Orthorhombic Fe3Pt4Ni5 from first principles

The starting structure is that of Ni3Fe (Pm-3m), with 4/9 of the Ni replaced by Pt in one ordered arrangement.

VASP relaxed the cell in PBEsol, with PBE PAW potentials (Fe, Ni, Pt), a 450 eV cutoff, Gaussian smearing of 0.1 eV. A copy was also relaxed with the machine-learned potential PET-OMat-S.

Computing times, on virtual CPUs of a shared server
Method | k-points | One run
PBEsol (VASP) | 9×7×7 | 4.1 min on 16 CPUs
PET-OMat-S | n/a | under 1 s on 1 CPU
One run is the wall time to compute the 12-atom cell from scratch, at fixed geometry with those k-points, plus any analysis of its bands, orbitals and charges, which differs between methods.

The density of states is a broadened average over interpolated bands, and can be 20% or more from the value at the Fermi level itself. The spins were started parallel, and another order may lie lower. The k-mesh alone can make changes of about 3% in the density of states, so its trend here is hardly resolved. A review of the runs doubts the density of states from PBEsol (VASP), as the average over energy may be far from the value at the Fermi level itself, and can even change the other way.

The crystal is orthorhombic (Amm2). Its primitive cell in extended XYZ format, in Å:
12
Lattice="0 3.6668 0 2.5996 0 7.7944 2.5996 0 -7.7944" pbc="T T T"
Fe 5.127 0 0
Fe 2.619 0 -2.59
Fe 2.619 0 2.59
Ni 2.693 0 0
Ni 3.917 1.833 -1.261
Ni 3.917 1.833 1.261
Ni 3.848 1.833 3.876
Ni 3.848 1.833 -3.876
Pt 2.534 0 5.148
Pt 1.369 1.833 -1.312
Pt 2.534 0 -5.148
Pt 1.369 1.833 1.312

At 0 K, PET-OMat-S finds no imaginary vibration in a supercell of 24 atoms.

Formation energy (eV/atom): PBEsol gives −0.146, PET-OMat-S gives −0.176
Spin moment per atom (μB): PBEsol gives 1.16
Volume per atom (Å³): PBEsol gives 12.38, PET-OMat-S gives 12.86
Bulk modulus (GPa): PET-OMat-S gives 149
Density of states within 0.4 eV of E_F (states/eV per atom): PBEsol gives 0.95

It has no band gap in PBEsol, and the states at the Fermi level are mainly Ni d and Fe d. The force field EAM disagrees on the bulk modulus, giving 190 GPa.